Relaxed structures: HfNb3O8

Biaxial strain was applied to HfNb3O8 in the (001) plane. Positive strain is tensile. Indices refer to the conventional cell of the ordered crystal (Immm). On the tetragonal axes of the simpler crystal in which Nb and Hf aren't told apart, (001) is of the type {110}. The atoms and the rest of the lattice relaxed, so that the only stress is the imposed one.

HfNb3O8 (Immm), -0.8% biaxial strain in the (001) plane, relaxed in r2SCAN (VASP):
{"group": "Immm", "cell": {"a": 6.007, "b": 6.76, "c": 6.989}, "sites": [["Hf", "2a", 0, 0, 0], ["Nb", "2b", 0, 0.5, 0.5], ["Nb", "4f", 0.2306, 0.5, 0], ["O", "4i", 0, 0, 0.2996], ["O", "4j", 0, 0.5, 0.2198], ["O", "8n", 0.243, 0.2948, 0.5]]}

HfNb3O8 (Immm), -0.8% biaxial strain in the (001) plane, relaxed in PBEsol (VASP):
{"group": "Immm", "cell": {"a": 6.006, "b": 6.752, "c": 6.931}, "sites": [["Hf", "2a", 0, 0, 0], ["Nb", "2b", 0, 0.5, 0.5], ["Nb", "4f", 0.2397, 0.5, 0], ["O", "4i", 0, 0, 0.2999], ["O", "4j", 0, 0.5, 0.2114], ["O", "8n", 0.2421, 0.2956, 0.5]]}

HfNb3O8 (Immm), -1.6% biaxial strain in the (001) plane, relaxed in r2SCAN (VASP):
{"group": "Immm", "cell": {"a": 5.959, "b": 6.706, "c": 7.011}, "sites": [["Hf", "2a", 0, 0, 0], ["Nb", "2b", 0, 0.5, 0.5], ["Nb", "4f", 0.2302, 0.5, 0], ["O", "4i", 0, 0, 0.2984], ["O", "4j", 0, 0.5, 0.2205], ["O", "8n", 0.2424, 0.2942, 0.5]]}

HfNb3O8 (Immm), -1.6% biaxial strain in the (001) plane, relaxed in PBEsol (VASP):
{"group": "Immm", "cell": {"a": 5.958, "b": 6.698, "c": 6.96}, "sites": [["Hf", "2a", 0, 0, 0], ["Nb", "2b", 0, 0.5, 0.5], ["Nb", "4f", 0.2385, 0.5, 0], ["O", "4i", 0, 0, 0.2986], ["O", "4j", 0, 0.5, 0.2131], ["O", "8n", 0.2415, 0.2948, 0.5]]}

HfNb3O8 (Immm), -2.4% biaxial strain in the (001) plane, relaxed in r2SCAN (VASP):
{"group": "Immm", "cell": {"a": 5.91, "b": 6.651, "c": 7.033}, "sites": [["Hf", "2a", 0, 0, 0], ["Nb", "2b", 0, 0.5, 0.5], ["Nb", "4f", 0.23, 0.5, 0], ["O", "4i", 0, 0, 0.2972], ["O", "4j", 0, 0.5, 0.221], ["O", "8n", 0.2418, 0.2938, 0.5]]}

HfNb3O8 (Immm), -2.4% biaxial strain in the (001) plane, relaxed in PBEsol (VASP):
{"group": "Immm", "cell": {"a": 5.909, "b": 6.643, "c": 6.987}, "sites": [["Hf", "2a", 0, 0, 0], ["Nb", "2b", 0, 0.5, 0.5], ["Nb", "4f", 0.2374, 0.5, 0], ["O", "4i", 0, 0, 0.2974], ["O", "4j", 0, 0.5, 0.2148], ["O", "8n", 0.2409, 0.2942, 0.5]]}

HfNb3O8 (Immm), -2.4% biaxial strain in the (001) plane, other dimensions held, relaxed in r2SCAN (VASP):
{"group": "Immm", "cell": {"a": 5.91, "b": 6.651, "c": 6.966}, "sites": [["Hf", "2a", 0, 0, 0], ["Nb", "2b", 0, 0.5, 0.5], ["Nb", "4f", 0.2301, 0.5, 0], ["O", "4i", 0, 0, 0.2977], ["O", "4j", 0, 0.5, 0.2209], ["O", "8n", 0.2419, 0.2936, 0.5]]}

HfNb3O8 (Immm), -2.4% biaxial strain in the (001) plane, other dimensions held, relaxed in PBEsol (VASP):
{"group": "Immm", "cell": {"a": 5.909, "b": 6.643, "c": 6.901}, "sites": [["Hf", "2a", 0, 0, 0], ["Nb", "2b", 0, 0.5, 0.5], ["Nb", "4f", 0.2381, 0.5, 0], ["O", "4i", 0, 0, 0.2981], ["O", "4j", 0, 0.5, 0.2139], ["O", "8n", 0.2411, 0.2941, 0.5]]}
